Computed properties of Nb2NiSi2 (P4/mbm)

This crystal was derived from Ti2NiSi2 (P4/mbm) by replacing Ti by Nb.

Method
Our DFT code relaxed the cell in r2SCAN, with our DFT code's soft PAW datasets, plane waves to 500 eV, Gaussian smearing of 0.1 eV. A copy was also relaxed with the hybrid HSE06 (our DFT code) and PBEsol (our DFT code).

Computing times, on virtual CPUs of a shared AMD EPYC server
Method | k-points | One run
r2SCAN (our DFT code) | 5×5×8 | 37 s on 1 CPU
PBEsol (our DFT code) | 5×5×8 | 21 s on 1 CPU
r2SCAN-L (VASP) | 5×5×8 | not given
r2SCAN+rVV10 (our DFT code) | 5×5×8 | 26 s on 1 CPU
HSE06 (our DFT code) | 5×5×8 | 50 s on 4 CPUs
One run is the wall time to compute the 10-atom cell from scratch, at fixed geometry with those k-points, plus any analysis of its bands, orbitals and charges, which differs between methods.

The properties listed below are for a state with no moment on Ni. The resistivity is only the part that phonons cause in a perfect, ordered crystal, by the Boltzmann equation with harmonic phonons and no thermal expansion. In tests, half of 74 compounds measured 1.1 to 2 times r2SCAN's value, or 1.2 to 2.1 times PBEsol's, in part from their defects. A quarter measured more, carbides often several times as much, and a few about a third less than was computed. The mean over directions is the inverse of the mean conductivity, and is near a polycrystal's value. HSE06 tends to make a metal's bands too wide and its moments too large, so a GGA is often nearer to measurement.

Structure
The crystal is tetragonal (P4/mbm). Its primitive cell in fractional coordinates:
a, b, c = 6.183, 6.183, 3.745 Å; α, β, γ = 90°, 90°, 90°
Si 0.3664 0.8664 0.5
Si 0.6336 0.1336 0.5
Si 0.1336 0.3664 0.5
Si 0.8664 0.6336 0.5
Nb 0.1729 0.6729 0
Nb 0.8271 0.3271 0
Nb 0.3271 0.1729 0
Nb 0.6729 0.8271 0
Ni 0 0 0.5
Ni 0.5 0.5 0.5

Properties
Method | Formation energy (eV/atom) | Volume per atom (Å³) | Resistivity from phonons at 300 K (mean over directions), in μΩ cm | Bulk modulus (GPa)
r2SCAN | −0.562 | 14.32 | 47.4 | n/a
HSE06 | −0.608 | 14.20 | n/a | 207
PBEsol | −0.611 | 14.13 | 43.0 | 205

It has no band gap in r2SCAN, and the states at the Fermi level are mainly Nb d. It has none in HSE06 either.

Stability
At 0 K, r2SCAN finds no imaginary vibration in a supercell of 160 atoms.